Relaxed structures: CdSbO2F

A uniaxial stress strained CdSbO2F along [010]. Positive strain is tensile. Indices refer to the conventional cell of the ordered crystal (P21/m). The atoms and the rest of the lattice relaxed, so that the only stress is the imposed one.

CdSbO2F (P21/m), relaxed in rev-vdW-DF2 (VASP):
{"group": "P2_1/m", "cell": {"a": 5.322, "b": 3.997, "c": 7.431, "beta": 96.65}, "sites": [["Cd", "2e", 0.2055, 0.75, 0.4155], ["F", "2e", 0.4062, 0.25, 0.6462], ["O", "2e", 0.0261, 0.25, 0.3418], ["O", "2e", 0.051, 0.25, 0.9133], ["Sb", "2e", 0.2011, 0.75, 0.8904]]}

CdSbO2F (P21/m), relaxed in r2SCAN+D3(BJ) (VASP):
{"group": "P2_1/m", "cell": {"a": 5.282, "b": 3.943, "c": 7.414, "beta": 96.6}, "sites": [["Cd", "2e", 0.209, 0.75, 0.4206], ["F", "2e", 0.3982, 0.25, 0.6345], ["O", "2e", 0.0273, 0.25, 0.3384], ["O", "2e", 0.0508, 0.25, 0.914], ["Sb", "2e", 0.1983, 0.75, 0.8908]]}

CdSbO2F (P21/m), -2% uniaxial strain along [010], relaxed in HSE06+D3 (VASP):
{"group": "P2_1/m", "cell": {"a": 5.456, "b": 3.852, "c": 7.558, "beta": 98.19}, "sites": [["Cd", "2e", 0.2137, 0.75, 0.4304], ["F", "2e", 0.4116, 0.25, 0.6326], ["O", "2e", 0.0209, 0.25, 0.3407], ["O", "2e", 0.0423, 0.25, 0.9135], ["Sb", "2e", 0.1909, 0.75, 0.892]]}

CdSbO2F (P21/m), -2% uniaxial strain along [010], relaxed in rev-vdW-DF2 (VASP):
{"group": "P2_1/m", "cell": {"a": 5.372, "b": 3.917, "c": 7.522, "beta": 96.47}, "sites": [["Cd", "2e", 0.21, 0.75, 0.4192], ["F", "2e", 0.4037, 0.25, 0.6419], ["O", "2e", 0.0246, 0.25, 0.3423], ["O", "2e", 0.0441, 0.25, 0.911], ["Sb", "2e", 0.1987, 0.75, 0.8877]]}

CdSbO2F (P21/m), -2% uniaxial strain along [010], relaxed in r2SCAN+D3(BJ) (VASP):
{"group": "P2_1/m", "cell": {"a": 5.343, "b": 3.865, "c": 7.506, "beta": 96.73}, "sites": [["Cd", "2e", 0.2131, 0.75, 0.4248], ["F", "2e", 0.3979, 0.25, 0.6316], ["O", "2e", 0.0253, 0.25, 0.3392], ["O", "2e", 0.044, 0.25, 0.9121], ["Sb", "2e", 0.1958, 0.75, 0.8888]]}

CdSbO2F (P21/m), -1% uniaxial strain along [010], relaxed in HSE06+D3 (VASP):
{"group": "P2_1/m", "cell": {"a": 5.422, "b": 3.891, "c": 7.502, "beta": 98.09}, "sites": [["Cd", "2e", 0.2116, 0.75, 0.428], ["F", "2e", 0.4118, 0.25, 0.6345], ["O", "2e", 0.0218, 0.25, 0.3402], ["O", "2e", 0.0465, 0.25, 0.9148], ["Sb", "2e", 0.1926, 0.75, 0.8932]]}

CdSbO2F (P21/m), -1% uniaxial strain along [010], relaxed in rev-vdW-DF2 (VASP):
{"group": "P2_1/m", "cell": {"a": 5.346, "b": 3.957, "c": 7.474, "beta": 96.59}, "sites": [["Cd", "2e", 0.2078, 0.75, 0.4175], ["F", "2e", 0.4049, 0.25, 0.644], ["O", "2e", 0.0253, 0.25, 0.342], ["O", "2e", 0.0478, 0.25, 0.9123], ["Sb", "2e", 0.2, 0.75, 0.8893]]}

CdSbO2F (P21/m), -1% uniaxial strain along [010], relaxed in r2SCAN+D3(BJ) (VASP):
{"group": "P2_1/m", "cell": {"a": 5.313, "b": 3.904, "c": 7.457, "beta": 96.71}, "sites": [["Cd", "2e", 0.2111, 0.75, 0.4228], ["F", "2e", 0.3982, 0.25, 0.6331], ["O", "2e", 0.0262, 0.25, 0.3388], ["O", "2e", 0.0477, 0.25, 0.9132], ["Sb", "2e", 0.1972, 0.75, 0.89]]}

CdSbO2F (P21/m), +1% uniaxial strain along [010], relaxed in HSE06+D3 (VASP):
{"group": "P2_1/m", "cell": {"a": 5.366, "b": 3.97, "c": 7.414, "beta": 97.97}, "sites": [["Cd", "2e", 0.2074, 0.75, 0.4236], ["F", "2e", 0.413, 0.25, 0.6382], ["O", "2e", 0.023, 0.25, 0.3398], ["O", "2e", 0.0527, 0.25, 0.9166], ["Sb", "2e", 0.1949, 0.75, 0.8952]]}

CdSbO2F (P21/m), +1% uniaxial strain along [010], relaxed in rev-vdW-DF2 (VASP):
{"group": "P2_1/m", "cell": {"a": 5.296, "b": 4.037, "c": 7.393, "beta": 96.73}, "sites": [["Cd", "2e", 0.203, 0.75, 0.4137], ["F", "2e", 0.4075, 0.25, 0.6483], ["O", "2e", 0.0267, 0.25, 0.3417], ["O", "2e", 0.0538, 0.25, 0.9142], ["Sb", "2e", 0.2021, 0.75, 0.8915]]}

CdSbO2F (P21/m), +1% uniaxial strain along [010], relaxed in r2SCAN+D3(BJ) (VASP):
{"group": "P2_1/m", "cell": {"a": 5.251, "b": 3.983, "c": 7.377, "beta": 96.57}, "sites": [["Cd", "2e", 0.2066, 0.75, 0.4185], ["F", "2e", 0.3986, 0.25, 0.6362], ["O", "2e", 0.0281, 0.25, 0.3382], ["O", "2e", 0.0535, 0.25, 0.9147], ["Sb", "2e", 0.1994, 0.75, 0.8917]]}

CdSbO2F (P21/m), +2% uniaxial strain along [010], relaxed in HSE06+D3 (VASP):
{"group": "P2_1/m", "cell": {"a": 5.338, "b": 4.009, "c": 7.376, "beta": 97.91}, "sites": [["Cd", "2e", 0.205, 0.75, 0.4212], ["F", "2e", 0.4139, 0.25, 0.6404], ["O", "2e", 0.0235, 0.25, 0.3397], ["O", "2e", 0.0552, 0.25, 0.9172], ["Sb", "2e", 0.1959, 0.75, 0.896]]}

CdSbO2F (P21/m), +2% uniaxial strain along [010], relaxed in rev-vdW-DF2 (VASP):
{"group": "P2_1/m", "cell": {"a": 5.272, "b": 4.077, "c": 7.359, "beta": 96.86}, "sites": [["Cd", "2e", 0.2005, 0.75, 0.4119], ["F", "2e", 0.4092, 0.25, 0.6507], ["O", "2e", 0.0272, 0.25, 0.3417], ["O", "2e", 0.0563, 0.25, 0.915], ["Sb", "2e", 0.2031, 0.75, 0.8927]]}

CdSbO2F (P21/m), +2% uniaxial strain along [010], relaxed in r2SCAN+D3(BJ) (VASP):
{"group": "P2_1/m", "cell": {"a": 5.221, "b": 4.022, "c": 7.344, "beta": 96.55}, "sites": [["Cd", "2e", 0.2042, 0.75, 0.4164], ["F", "2e", 0.3992, 0.25, 0.6379], ["O", "2e", 0.0288, 0.25, 0.3381], ["O", "2e", 0.0558, 0.25, 0.9153], ["Sb", "2e", 0.2004, 0.75, 0.8924]]}

CdSbO2F (P21/m), +2% uniaxial strain along [010], other dimensions held, relaxed in HSE06+D3 (VASP):
{"group": "P2_1/m", "cell": {"a": 5.396, "b": 4.009, "c": 7.456, "beta": 98.13}, "sites": [["Cd", "2e", 0.2068, 0.75, 0.4251], ["F", "2e", 0.4158, 0.25, 0.636], ["O", "2e", 0.0232, 0.25, 0.3399], ["O", "2e", 0.0532, 0.25, 0.9175], ["Sb", "2e", 0.1917, 0.75, 0.8955]]}

CdSbO2F (P21/m), +2% uniaxial strain along [010], other dimensions held, relaxed in rev-vdW-DF2 (VASP):
{"group": "P2_1/m", "cell": {"a": 5.322, "b": 4.077, "c": 7.431, "beta": 96.65}, "sites": [["Cd", "2e", 0.2018, 0.75, 0.4138], ["F", "2e", 0.41, 0.25, 0.6472], ["O", "2e", 0.0272, 0.25, 0.3419], ["O", "2e", 0.0539, 0.25, 0.9145], ["Sb", "2e", 0.1991, 0.75, 0.8911]]}

CdSbO2F (P21/m), +2% uniaxial strain along [010], other dimensions held, relaxed in r2SCAN+D3(BJ) (VASP):
{"group": "P2_1/m", "cell": {"a": 5.284, "b": 4.022, "c": 7.414, "beta": 96.64}, "sites": [["Cd", "2e", 0.2058, 0.75, 0.4193], ["F", "2e", 0.4014, 0.25, 0.6346], ["O", "2e", 0.0284, 0.25, 0.3385], ["O", "2e", 0.0537, 0.25, 0.9152], ["Sb", "2e", 0.1962, 0.75, 0.8916]]}
